Crystal record: Nb4WSi (P4/mcc)

This crystal was built from Nb4FeSi (P4/mcc) by replacing Fe by W.

We optimised the atoms and lattice with plane-wave PBE in VASP, keeping the symmetry. We then ran r2SCAN (VASP) on the result. For comparison we relaxed it with the machine-learned potential MACE-MPA-0 and LDA (GPAW).

Computing times, on virtual CPUs of a shared server
Method | k-points | One run
PBE (VASP) | 5×5×6 | not given
LDA (GPAW) | 5×5×6 | 2.3 min on 4 CPUs
r2SCAN (VASP) | 5×5×6 | not given
MACE-MPA-0 | n/a | under 1 s on 1 CPU
One run is the wall time to compute the 12-atom cell from scratch, at fixed geometry with those k-points, plus any analysis of its bands, orbitals and charges, which differs between methods.

The density of states is a broadened average over interpolated bands, and can be 20% or more from the value at the Fermi level itself.

The crystal is tetragonal (P4/mcc). Its primitive cell in extended XYZ format, in Å:
12
Lattice="6.3717 0 0 0 6.3717 0 0 0 5.1993" pbc="T T T"
Si 3.186 3.186 3.9
Si 3.186 3.186 1.3
W 0 0 3.9
W 0 0 1.3
Nb 1.062 2.244 0
Nb 2.244 5.31 0
Nb 5.31 4.127 0
Nb 4.127 5.31 2.6
Nb 1.062 4.127 2.6
Nb 5.31 2.244 2.6
Nb 4.127 1.062 0
Nb 2.244 1.062 2.6

At 0 K, MACE-MPA-0 finds no imaginary vibration in a supercell of 24 atoms.

Method | Formation energy (eV/atom) | Volume per atom (Å³) | Bulk modulus (GPa) | Density of states within 0.4 eV of E_F (states/eV per atom)
PBE | −0.058 | 17.59 | n/a | 1.06
MACE-MPA-0 | −0.130 | 17.44 | 173 | n/a
r2SCAN | n/a | n/a | n/a | 0.97
LDA | −0.051 | 16.67 | n/a | 1.02

It has no band gap in PBE, and the states at the Fermi level are mainly Nb d.